Relaxed structures: Y3Sc2InN6

Biaxial strain was applied to Y3Sc2InN6 in the (0001) plane. Positive strain is tensile. The atoms and the rest of the lattice relaxed, so that the only stress is the imposed one.

Y3Sc2InN6 (P3m1), relaxed in PBE (VASP):
{"group": "P3m1", "cell": {"a": 3.37, "c": 16.318}, "sites": [["In", "1b", "1/3", "2/3", 0.158], ["N", "1a", 0, 0, 0.2401], ["N", "1a", 0, 0, 0.7633], ["N", "1b", "1/3", "2/3", 0.4121], ["N", "1b", "1/3", "2/3", 0.9199], ["N", "1c", "2/3", "1/3", 0.0731], ["N", "1c", "2/3", "1/3", 0.5879], ["Sc", "1a", 0, 0, 0.9996], ["Sc", "1c", "2/3", "1/3", 0.843], ["Y", "1a", 0, 0, 0.5011], ["Y", "1b", "1/3", "2/3", 0.677], ["Y", "1c", "2/3", "1/3", 0.3248]]}

Y3Sc2InN6 (P3m1), -1% biaxial strain in the (0001) plane, relaxed in PBE (VASP):
{"group": "P3m1", "cell": {"a": 3.336, "c": 16.399}, "sites": [["In", "1b", "1/3", "2/3", 0.1579], ["N", "1a", 0, 0, 0.24], ["N", "1a", 0, 0, 0.7635], ["N", "1b", "1/3", "2/3", 0.4122], ["N", "1b", "1/3", "2/3", 0.9199], ["N", "1c", "2/3", "1/3", 0.0732], ["N", "1c", "2/3", "1/3", 0.588], ["Sc", "1a", 0, 0, 0.9994], ["Sc", "1c", "2/3", "1/3", 0.8429], ["Y", "1a", 0, 0, 0.5011], ["Y", "1b", "1/3", "2/3", 0.677], ["Y", "1c", "2/3", "1/3", 0.3249]]}

Y3Sc2InN6 (P3m1), -0.5% biaxial strain in the (0001) plane, relaxed in PBE (VASP):
{"group": "P3m1", "cell": {"a": 3.353, "c": 16.359}, "sites": [["In", "1b", "1/3", "2/3", 0.158], ["N", "1a", 0, 0, 0.24], ["N", "1a", 0, 0, 0.7634], ["N", "1b", "1/3", "2/3", 0.4121], ["N", "1b", "1/3", "2/3", 0.9199], ["N", "1c", "2/3", "1/3", 0.0732], ["N", "1c", "2/3", "1/3", 0.588], ["Sc", "1a", 0, 0, 0.9995], ["Sc", "1c", "2/3", "1/3", 0.843], ["Y", "1a", 0, 0, 0.5011], ["Y", "1b", "1/3", "2/3", 0.677], ["Y", "1c", "2/3", "1/3", 0.3249]]}

Y3Sc2InN6 (P3m1), +0.5% biaxial strain in the (0001) plane, relaxed in PBE (VASP):
{"group": "P3m1", "cell": {"a": 3.387, "c": 16.278}, "sites": [["In", "1b", "1/3", "2/3", 0.1581], ["N", "1a", 0, 0, 0.2401], ["N", "1a", 0, 0, 0.7632], ["N", "1b", "1/3", "2/3", 0.412], ["N", "1b", "1/3", "2/3", 0.9199], ["N", "1c", "2/3", "1/3", 0.0731], ["N", "1c", "2/3", "1/3", 0.5878], ["Sc", "1a", 0, 0, 0.9997], ["Sc", "1c", "2/3", "1/3", 0.8431], ["Y", "1a", 0, 0, 0.5011], ["Y", "1b", "1/3", "2/3", 0.6771], ["Y", "1c", "2/3", "1/3", 0.3248]]}

Y3Sc2InN6 (P3m1), +1% biaxial strain in the (0001) plane, relaxed in PBE (VASP):
{"group": "P3m1", "cell": {"a": 3.404, "c": 16.238}, "sites": [["In", "1b", "1/3", "2/3", 0.1581], ["N", "1a", 0, 0, 0.2401], ["N", "1a", 0, 0, 0.7631], ["N", "1b", "1/3", "2/3", 0.4119], ["N", "1b", "1/3", "2/3", 0.9199], ["N", "1c", "2/3", "1/3", 0.073], ["N", "1c", "2/3", "1/3", 0.5878], ["Sc", "1a", 0, 0, 0.9998], ["Sc", "1c", "2/3", "1/3", 0.8432], ["Y", "1a", 0, 0, 0.5011], ["Y", "1b", "1/3", "2/3", 0.6771], ["Y", "1c", "2/3", "1/3", 0.3248]]}

Y3Sc2InN6 (P3m1), +1% biaxial strain in the (0001) plane, other dimensions held, relaxed in PBE (VASP):
{"group": "P3m1", "cell": {"a": 3.404, "c": 16.318}, "sites": [["In", "1b", "1/3", "2/3", 0.1582], ["N", "1a", 0, 0, 0.2402], ["N", "1a", 0, 0, 0.763], ["N", "1b", "1/3", "2/3", 0.412], ["N", "1b", "1/3", "2/3", 0.9198], ["N", "1c", "2/3", "1/3", 0.073], ["N", "1c", "2/3", "1/3", 0.5878], ["Sc", "1a", 0, 0, 0.9998], ["Sc", "1c", "2/3", "1/3", 0.8431], ["Y", "1a", 0, 0, 0.5012], ["Y", "1b", "1/3", "2/3", 0.677], ["Y", "1c", "2/3", "1/3", 0.325]]}
